Computed properties of Sc2FeIr (P4/mmm)

Sc2FeIr was built from Hf2FeIr (P4/mmm) by replacing Hf by Sc.

PBEsol: plane-wave DFT (VASP), gave the structure
MACE-MPA-0: machine-learned potential, relaxed for itself
MN15-L: meta-GGA DFT (VASP), at the PBEsol geometry
r2SCAN: meta-GGA DFT (Quantum ESPRESSO), at the PBEsol geometry

Computing times, on virtual CPUs of a shared Intel Xeon server
Method | k-points | One run
PBEsol (VASP) | 9×9×12 | not given
MN15-L (VASP) | 9×9×12 | not given
r2SCAN (Quantum ESPRESSO) | 9×9×12 | 7.4 min on 8 CPUs
MACE-MPA-0 | n/a | under 1 s on 1 CPU
PBEsol+DMFT (w2dynamics) | 18×12×12 | not given
One run is the wall time to compute the 4-atom cell from scratch, at fixed geometry with those k-points, plus any analysis of its bands, orbitals and charges, which differs between methods. DMFT's k-points and times are for primitive cells, which can have fewer atoms, and one run covers its bands and all the iterations of its loop.

The Fermi velocity is from interpolated bands, which at times puts it 10 to 20% too low. MN15-L is a nonseparable meta-GGA of the Minnesota family, fitted mostly to molecules. The density of states is a broadened average over interpolated bands, and can be 20% or more from the value at the Fermi level itself. Bulk Sc2FeIr was computed with parallel spins. At its relaxed geometry under PBEsol, the lower of two antiparallel starts ends within 15 meV per magnetic atom, so the true order is left open.

Property | PBEsol | MACE-MPA-0 | MN15-L | r2SCAN
Formation energy (eV/atom) | −0.546 | −0.541 | n/a | n/a
Spin moment per atom (μB) | 0.13 | n/a | 0.28 | 0.40
Volume per atom (Å³) | 15.53 | 16.15 | n/a | n/a
Bulk modulus (GPa) | 147 | 123 | n/a | n/a
Density of states at E_F (states/eV per atom) | 0.95 | n/a | 0.86 | 0.82
Shear modulus (GPa) | 70 | 55 | n/a | n/a
Debye temperature from elasticity (K) | 371 | 332 | n/a | n/a
Highest phonon at Γ (cm⁻¹) | 293 | 197 | n/a | n/a
Mean Fermi velocity (10⁵ m/s) | 3.1 | n/a | 3.0 | 3.6

It has no band gap in PBEsol, and the states at the Fermi level are mainly Fe d. Dynamical mean-field theory (PBEsol+DMFT in w2dynamics; U = 6.6 eV and J = 0.82 eV on Fe d) describes the paramagnet at 600 K. Such results depend on U and J. The paramagnet is a Fermi liquid. It has a mass enhancement of 1.7 and unscreened d moments of up to 0.8 μB.

At 0 K, PBEsol finds no imaginary vibration at the zone centre.

The crystal is tetragonal (P4/mmm). Its primitive cell in POSCAR format:
Sc2FeIr
1.0
4.457 0 0
0 4.457 0
0 0 3.1273
Fe Sc Ir
1 2 1
Direct
0 0 0
0 0.5 0.5
0.5 0 0.5
0.5 0.5 0